Relaxed structures: PtRhB2

Hydrostatic pressure was applied to PtRhB2. The atoms and the lattice relaxed at each pressure.

PtRhB2 (I-4m2), relaxed in PBEsol (our DFT code):
{"group": "I-4m2", "cell": {"a": 3.768, "c": 7.449}, "sites": [["B", "4e", 0, 0, 0.116], ["Pt", "2d", 0, 0.5, 0.75], ["Rh", "2c", 0, 0.5, 0.25]]}

PtRhB2 (I-4m2), relaxed in AM05 (VASP):
{"group": "I-4m2", "cell": {"a": 3.76, "c": 7.472}, "sites": [["B", "4e", 0, 0, 0.116], ["Pt", "2d", 0, 0.5, 0.75], ["Rh", "2c", 0, 0.5, 0.25]]}

PtRhB2 (I-4m2), relaxed in OFR2 (VASP):
{"group": "I-4m2", "cell": {"a": 3.775, "c": 7.506}, "sites": [["B", "4e", 0, 0, 0.115], ["Pt", "2d", 0, 0.5, 0.75], ["Rh", "2c", 0, 0.5, 0.25]]}

PtRhB2 (I-4m2), relaxed in r2SCAN+D3(BJ)+SOC (our DFT code):
{"group": "I-4m2", "cell": {"a": 3.771, "c": 7.433}, "sites": [["B", "4e", 0, 0, 0.1154], ["Pt", "2d", 0, 0.5, 0.75], ["Rh", "2c", 0, 0.5, 0.25]]}

PtRhB2 (I-4m2), relaxed in HSE06 (our DFT code):
{"group": "I-4m2", "cell": {"a": 3.763, "c": 7.497}, "sites": [["B", "4e", 0, 0, 0.1149], ["Pt", "2d", 0, 0.5, 0.75], ["Rh", "2c", 0, 0.5, 0.25]]}

PtRhB2 (I-4m2), relaxed in rev-vdW-DF2 (CP2K):
{"group": "I-4m2", "cell": {"a": 3.801, "c": 7.489}, "sites": [["B", "4e", 0, 0, 0.1139], ["Pt", "2d", 0, 0.5, 0.75], ["Rh", "2c", 0, 0.5, 0.25]]}

PtRhB2 (I-4m2), at 1.5 GPa, relaxed in r2SCAN (our DFT code):
{"group": "I-4m2", "cell": {"a": 3.777, "c": 7.439}, "sites": [["B", "4e", 0, 0, 0.1154], ["Pt", "2d", 0, 0.5, 0.75], ["Rh", "2c", 0, 0.5, 0.25]]}

PtRhB2 (I-4m2), at 1.5 GPa, relaxed in PBEsol (our DFT code):
{"group": "I-4m2", "cell": {"a": 3.763, "c": 7.407}, "sites": [["B", "4e", 0, 0, 0.1161], ["Pt", "2d", 0, 0.5, 0.75], ["Rh", "2c", 0, 0.5, 0.25]]}

PtRhB2 (I-4m2), at 1.5 GPa, relaxed in OFR2 (VASP):
{"group": "I-4m2", "cell": {"a": 3.769, "c": 7.466}, "sites": [["B", "4e", 0, 0, 0.1151], ["Pt", "2d", 0, 0.5, 0.75], ["Rh", "2c", 0, 0.5, 0.25]]}

PtRhB2 (I-4m2), at 1.5 GPa, relaxed in r2SCAN+D3(BJ)+SOC (our DFT code):
{"group": "I-4m2", "cell": {"a": 3.766, "c": 7.394}, "sites": [["B", "4e", 0, 0, 0.1155], ["Pt", "2d", 0, 0.5, 0.75], ["Rh", "2c", 0, 0.5, 0.25]]}

PtRhB2 (I-4m2), at 1.5 GPa, relaxed in HSE06 (our DFT code):
{"group": "I-4m2", "cell": {"a": 3.758, "c": 7.457}, "sites": [["B", "4e", 0, 0, 0.115], ["Pt", "2d", 0, 0.5, 0.75], ["Rh", "2c", 0, 0.5, 0.25]]}

PtRhB2 (I-4m2), at 3 GPa, relaxed in r2SCAN (our DFT code):
{"group": "I-4m2", "cell": {"a": 3.772, "c": 7.401}, "sites": [["B", "4e", 0, 0, 0.1155], ["Pt", "2d", 0, 0.5, 0.75], ["Rh", "2c", 0, 0.5, 0.25]]}

PtRhB2 (I-4m2), at 3 GPa, relaxed in PBEsol (our DFT code):
{"group": "I-4m2", "cell": {"a": 3.758, "c": 7.366}, "sites": [["B", "4e", 0, 0, 0.1162], ["Pt", "2d", 0, 0.5, 0.75], ["Rh", "2c", 0, 0.5, 0.25]]}

PtRhB2 (I-4m2), at 3 GPa, relaxed in OFR2 (VASP):
{"group": "I-4m2", "cell": {"a": 3.764, "c": 7.426}, "sites": [["B", "4e", 0, 0, 0.1153], ["Pt", "2d", 0, 0.5, 0.75], ["Rh", "2c", 0, 0.5, 0.25]]}

PtRhB2 (I-4m2), at 3 GPa, relaxed in r2SCAN+D3(BJ)+SOC (our DFT code):
{"group": "I-4m2", "cell": {"a": 3.761, "c": 7.356}, "sites": [["B", "4e", 0, 0, 0.1156], ["Pt", "2d", 0, 0.5, 0.75], ["Rh", "2c", 0, 0.5, 0.25]]}

PtRhB2 (I-4m2), at 3 GPa, relaxed in HSE06 (our DFT code):
{"group": "I-4m2", "cell": {"a": 3.753, "c": 7.417}, "sites": [["B", "4e", 0, 0, 0.1152], ["Pt", "2d", 0, 0.5, 0.75], ["Rh", "2c", 0, 0.5, 0.25]]}

PtRhB2 (I-4m2), at 4.5 GPa, relaxed in r2SCAN (our DFT code):
{"group": "I-4m2", "cell": {"a": 3.767, "c": 7.363}, "sites": [["B", "4e", 0, 0, 0.1156], ["Pt", "2d", 0, 0.5, 0.75], ["Rh", "2c", 0, 0.5, 0.25]]}

PtRhB2 (I-4m2), at 4.5 GPa, relaxed in PBEsol (our DFT code):
{"group": "I-4m2", "cell": {"a": 3.754, "c": 7.325}, "sites": [["B", "4e", 0, 0, 0.1164], ["Pt", "2d", 0, 0.5, 0.75], ["Rh", "2c", 0, 0.5, 0.25]]}

PtRhB2 (I-4m2), at 4.5 GPa, relaxed in AM05 (VASP):
{"group": "I-4m2", "cell": {"a": 3.746, "c": 7.349}, "sites": [["B", "4e", 0, 0, 0.1163], ["Pt", "2d", 0, 0.5, 0.75], ["Rh", "2c", 0, 0.5, 0.25]]}

PtRhB2 (I-4m2), at 4.5 GPa, relaxed in OFR2 (VASP):
{"group": "I-4m2", "cell": {"a": 3.759, "c": 7.387}, "sites": [["B", "4e", 0, 0, 0.1154], ["Pt", "2d", 0, 0.5, 0.75], ["Rh", "2c", 0, 0.5, 0.25]]}

PtRhB2 (I-4m2), at 4.5 GPa, relaxed in r2SCAN+D3(BJ)+SOC (our DFT code):
{"group": "I-4m2", "cell": {"a": 3.756, "c": 7.317}, "sites": [["B", "4e", 0, 0, 0.1158], ["Pt", "2d", 0, 0.5, 0.75], ["Rh", "2c", 0, 0.5, 0.25]]}

PtRhB2 (I-4m2), at 4.5 GPa, relaxed in HSE06 (our DFT code):
{"group": "I-4m2", "cell": {"a": 3.749, "c": 7.377}, "sites": [["B", "4e", 0, 0, 0.1154], ["Pt", "2d", 0, 0.5, 0.75], ["Rh", "2c", 0, 0.5, 0.25]]}

PtRhB2 (I-4m2), at 4.5 GPa, relaxed in rev-vdW-DF2 (CP2K):
{"group": "I-4m2", "cell": {"a": 3.786, "c": 7.362}, "sites": [["B", "4e", 0, 0, 0.1145], ["Pt", "2d", 0, 0.5, 0.75], ["Rh", "2c", 0, 0.5, 0.25]]}
